Relaxed structures: CoNiCu

One point defect at a time was put into CoNiCu: Co vacancy; Co-on-Ni antisite. The perfect cell has 27 atoms. Its lattice was held, and the atoms relaxed.

A neutral Co vacancy in CoNiCu (P3m1), 27-atom cell, spin-polarized, relaxed in PBEsol:
{"group": "R3m", "cell": {"a": 7.39, "c": 18.299}, "sites": [["Co", "3a", 0, 0, 0.3313], ["Co", "3a", 0, 0, 0.6645], ["Co", "18c", 0.0001, 0.334, 0.9976], ["Cu", "9b", 0.1099, 0.2198, 0.1091], ["Cu", "9b", 0.1103, 0.5552, 0.112], ["Cu", "9b", 0.1107, 0.5553, 0.4449], ["Ni", "9b", 0.2181, 0.1091, 0.8933], ["Ni", "9b", 0.2218, 0.4436, 0.8902], ["Ni", "9b", 0.2221, 0.4443, 0.224]]}

A neutral Co-on-Ni antisite in CoNiCu (P3m1), 27-atom cell, spin-polarized, relaxed in PBEsol:
{"group": "R3m", "cell": {"a": 7.39, "c": 18.299}, "sites": [["Co", "3a", 0, 0, 0.1157], ["Co", "9b", 0.1107, 0.5554, 0.5535], ["Co", "9b", 0.111, 0.222, 0.2201], ["Co", "9b", 0.111, 0.2221, 0.5531], ["Cu", "9b", 0.2219, 0.111, 0], ["Cu", "9b", 0.2221, 0.1111, 0.6669], ["Cu", "9b", 0.2222, 0.1111, 0.3335], ["Ni", "3a", 0, 0, 0.4462], ["Ni", "3a", 0, 0, 0.7799], ["Ni", "18c", 0.0016, 0.3345, 0.7795]]}
